Relaxed structures: W3MoO12

In W3MoO12, every Mo atom was replaced by Cr, Se, Te or Re. Each began in the structure of W3MoO12, and the atoms and the lattice relaxed within its symmetry.

W3CrO12 (Pmm2), held on the lattice of W3MoO12, relaxed in PBEsol (doubtful):
{"group": "Pmm2", "cell": {"a": 5.303, "b": 10.603, "c": 3.956}, "sites": [["Cr", "1b", 0, 0.5, 0.0835], ["O", "1a", 0, 0, 0.5027], ["O", "1b", 0, 0.5, 0.4777], ["O", "2h", 0.5, 0.2582, 0.497], ["O", "4i", 0.241, 0.3814, 0], ["O", "4i", 0.2511, 0.1279, 0.9997], ["W", "1a", 0, 0, 0.0585], ["W", "2h", 0.5, 0.2578, 0.9425]]}
